Relaxed structures: Zr2CoAl8

In Zr2CoAl8, every Zr atom was replaced by Sc, Ti or Nb. Each began in the structure of Zr2CoAl8, and the atoms and the lattice relaxed within its symmetry.

Zr2CoAl8 (P4/mmm), relaxed in LDA (GPAW):
{"group": "P4/mmm", "cell": {"a": 4.044, "c": 10.636}, "sites": [["Al", "2e", 0, 0.5, 0.5], ["Al", "2h", 0.5, 0.5, 0.3081], ["Al", "4i", 0, 0.5, 0.1202], ["Co", "1a", 0, 0, 0], ["Zr", "2g", 0, 0, 0.3113]]}

Zr2CoAl8 (P4/mmm), relaxed in OFR2 (VASP):
{"group": "P4/mmm", "cell": {"a": 4.076, "c": 10.709}, "sites": [["Al", "2e", 0, 0.5, 0.5], ["Al", "2h", 0.5, 0.5, 0.3081], ["Al", "4i", 0, 0.5, 0.1202], ["Co", "1a", 0, 0, 0], ["Zr", "2g", 0, 0, 0.3113]]}

Zr2CoAl8 (P4/mmm), relaxed in SCAN (VASP):
{"group": "P4/mmm", "cell": {"a": 4.078, "c": 10.732}, "sites": [["Al", "2e", 0, 0.5, 0.5], ["Al", "2h", 0.5, 0.5, 0.3074], ["Al", "4i", 0, 0.5, 0.1196], ["Co", "1a", 0, 0, 0], ["Zr", "2g", 0, 0, 0.3112]]}

Sc2CoAl8 (P4/mmm), relaxed in LDA (GPAW):
{"group": "P4/mmm", "cell": {"a": 4.042, "c": 10.624}, "sites": [["Al", "2e", 0, 0.5, 0.5], ["Al", "2h", 0.5, 0.5, 0.3085], ["Al", "4i", 0, 0.5, 0.121], ["Co", "1a", 0, 0, 0], ["Sc", "2g", 0, 0, 0.3093]]}

Sc2CoAl8 (P4/mmm), relaxed in OFR2 (VASP):
{"group": "P4/mmm", "cell": {"a": 4.079, "c": 10.714}, "sites": [["Al", "2e", 0, 0.5, 0.5], ["Al", "2h", 0.5, 0.5, 0.3081], ["Al", "4i", 0, 0.5, 0.1207], ["Co", "1a", 0, 0, 0], ["Sc", "2g", 0, 0, 0.309]]}

Sc2CoAl8 (P4/mmm), relaxed in SCAN (VASP):
{"group": "P4/mmm", "cell": {"a": 4.081, "c": 10.739}, "sites": [["Al", "2e", 0, 0.5, 0.5], ["Al", "2h", 0.5, 0.5, 0.3074], ["Al", "4i", 0, 0.5, 0.1201], ["Co", "1a", 0, 0, 0], ["Sc", "2g", 0, 0, 0.3089]]}

Ti2CoAl8 (P4/mmm), relaxed in PBEsol (our DFT code):
{"group": "P4/mmm", "cell": {"a": 3.998, "c": 10.421}, "sites": [["Al", "2e", 0, 0.5, 0.5], ["Al", "2h", 0.5, 0.5, 0.3115], ["Al", "4i", 0, 0.5, 0.1252], ["Co", "1a", 0, 0, 0], ["Ti", "2g", 0, 0, 0.3127]]}

Ti2CoAl8 (P4/mmm), relaxed in LDA (GPAW):
{"group": "P4/mmm", "cell": {"a": 3.963, "c": 10.336}, "sites": [["Al", "2e", 0, 0.5, 0.5], ["Al", "2h", 0.5, 0.5, 0.3114], ["Al", "4i", 0, 0.5, 0.1252], ["Co", "1a", 0, 0, 0], ["Ti", "2g", 0, 0, 0.3129]]}

Ti2CoAl8 (P4/mmm), relaxed in OFR2 (VASP):
{"group": "P4/mmm", "cell": {"a": 3.994, "c": 10.408}, "sites": [["Al", "2e", 0, 0.5, 0.5], ["Al", "2h", 0.5, 0.5, 0.3115], ["Al", "4i", 0, 0.5, 0.1252], ["Co", "1a", 0, 0, 0], ["Ti", "2g", 0, 0, 0.3127]]}

Ti2CoAl8 (P4/mmm), relaxed in SCAN (VASP):
{"group": "P4/mmm", "cell": {"a": 3.991, "c": 10.428}, "sites": [["Al", "2e", 0, 0.5, 0.5], ["Al", "2h", 0.5, 0.5, 0.311], ["Al", "4i", 0, 0.5, 0.1247], ["Co", "1a", 0, 0, 0], ["Ti", "2g", 0, 0, 0.3126]]}

Nb2CoAl8 (P4/mmm), relaxed in PBEsol (our DFT code):
{"group": "P4/mmm", "cell": {"a": 4.014, "c": 10.43}, "sites": [["Al", "2e", 0, 0.5, 0.5], ["Al", "2h", 0.5, 0.5, 0.3119], ["Al", "4i", 0, 0.5, 0.1243], ["Co", "1a", 0, 0, 0], ["Nb", "2g", 0, 0, 0.3142]]}

Nb2CoAl8 (P4/mmm), relaxed in LDA (GPAW):
{"group": "P4/mmm", "cell": {"a": 3.983, "c": 10.349}, "sites": [["Al", "2e", 0, 0.5, 0.5], ["Al", "2h", 0.5, 0.5, 0.3118], ["Al", "4i", 0, 0.5, 0.1243], ["Co", "1a", 0, 0, 0], ["Nb", "2g", 0, 0, 0.3144]]}

Nb2CoAl8 (P4/mmm), relaxed in OFR2 (VASP):
{"group": "P4/mmm", "cell": {"a": 4.007, "c": 10.421}, "sites": [["Al", "2e", 0, 0.5, 0.5], ["Al", "2h", 0.5, 0.5, 0.3121], ["Al", "4i", 0, 0.5, 0.1243], ["Co", "1a", 0, 0, 0], ["Nb", "2g", 0, 0, 0.314]]}

Nb2CoAl8 (P4/mmm), relaxed in SCAN (VASP):
{"group": "P4/mmm", "cell": {"a": 4.007, "c": 10.47}, "sites": [["Al", "2e", 0, 0.5, 0.5], ["Al", "2h", 0.5, 0.5, 0.3124], ["Al", "4i", 0, 0.5, 0.1235], ["Co", "1a", 0, 0, 0], ["Nb", "2g", 0, 0, 0.3141]]}

Ti2CoAl8 (P4/mmm), held on the lattice of Zr2CoAl8, relaxed in r2SCAN (our DFT code):
{"group": "P4/mmm", "cell": {"a": 4.092, "c": 10.744}, "sites": [["Al", "2e", 0, 0.5, 0.5], ["Al", "2h", 0.5, 0.5, 0.3106], ["Al", "4i", 0, 0.5, 0.1234], ["Co", "1a", 0, 0, 0], ["Ti", "2g", 0, 0, 0.3117]]}

Ti2CoAl8 (P4/mmm), held on the lattice of Zr2CoAl8, relaxed in PBEsol (our DFT code):
{"group": "P4/mmm", "cell": {"a": 4.078, "c": 10.718}, "sites": [["Al", "2e", 0, 0.5, 0.5], ["Al", "2h", 0.5, 0.5, 0.3107], ["Al", "4i", 0, 0.5, 0.1239], ["Co", "1a", 0, 0, 0], ["Ti", "2g", 0, 0, 0.3118]]}

Ti2CoAl8 (P4/mmm), held on the lattice of Zr2CoAl8, relaxed in LDA (GPAW):
{"group": "P4/mmm", "cell": {"a": 4.044, "c": 10.636}, "sites": [["Al", "2e", 0, 0.5, 0.5], ["Al", "2h", 0.5, 0.5, 0.3105], ["Al", "4i", 0, 0.5, 0.1239], ["Co", "1a", 0, 0, 0], ["Ti", "2g", 0, 0, 0.3121]]}

Ti2CoAl8 (P4/mmm), held on the lattice of Zr2CoAl8, relaxed in OFR2 (VASP):
{"group": "P4/mmm", "cell": {"a": 4.076, "c": 10.709}, "sites": [["Al", "2e", 0, 0.5, 0.5], ["Al", "2h", 0.5, 0.5, 0.3103], ["Al", "4i", 0, 0.5, 0.1239], ["Co", "1a", 0, 0, 0], ["Ti", "2g", 0, 0, 0.3119]]}

Ti2CoAl8 (P4/mmm), held on the lattice of Zr2CoAl8, relaxed in SCAN (VASP):
{"group": "P4/mmm", "cell": {"a": 4.078, "c": 10.732}, "sites": [["Al", "2e", 0, 0.5, 0.5], ["Al", "2h", 0.5, 0.5, 0.31], ["Al", "4i", 0, 0.5, 0.1233], ["Co", "1a", 0, 0, 0], ["Ti", "2g", 0, 0, 0.3122]]}
